Crystal record: Co3CuTe4 (P2/m)

Co3CuTe4 was derived from Mn3PdTe4 (P2/m; itself made from MnTe by substitution) by replacing Mn by Co, then replacing Pd by Cu.

How was it computed?
VASP relaxed the cell in PBE, with PBE PAW potentials (Co, Cu, Te), a 500 eV cutoff, Gaussian smearing of 0.1 eV. That geometry also served for LDA (GPAW). A copy was also relaxed with the machine-learned potential MACE-MPA-0.

Computing times, on virtual CPUs of a shared server
Method | k-points | One run
PBE (VASP) | 7×9×5 | not given
LDA (GPAW) | 7×9×5 | 8.2 min on 8 CPUs
MACE-MPA-0 | n/a | under 1 s on 1 CPU
One run is the wall time to compute the 8-atom cell from scratch, at fixed geometry with those k-points, plus any analysis of its bands, orbitals and charges, which differs between methods.

The density of states is a broadened average over interpolated bands, and can be 20% or more from the value at the Fermi level itself. The spins were started parallel, and another order may lie lower.

Where are the atoms?
data_Co3CuTe4
_symmetry_space_group_name_H-M 'P2/m'
_symmetry_Int_Tables_number 10
_cell_length_a 5.323
_cell_length_b 3.988
_cell_length_c 6.974
_cell_angle_alpha 90
_cell_angle_beta 90.71
_cell_angle_gamma 90
loop_
_atom_site_label
_atom_site_fract_x
_atom_site_fract_y
_atom_site_fract_z
Co1 0.5 0 0
Co2 0 0.5 0.5
Co3 0.5 0.5 0.5
Cu1 0 0 0
Te1 0.726 0.5 0.1766
Te2 0.2523 0 0.3433

What does the calculation predict?
Formation energy (eV/atom): PBE gives −0.045, MACE-MPA-0 gives −0.050
Spin moment per atom (μB): PBE gives 0.16, LDA gives 0.00
Volume per atom (Å³): PBE gives 18.50, MACE-MPA-0 gives 18.69
Bulk modulus (GPa): MACE-MPA-0 gives 86
Density of states at E_F (states/eV per atom): PBE gives 0.75, LDA gives 0.84

It has no band gap in PBE, and the states at the Fermi level are mainly Co d.

What is known of its stability?
At 0 K, MACE-MPA-0 finds no imaginary vibration in a supercell of 64 atoms.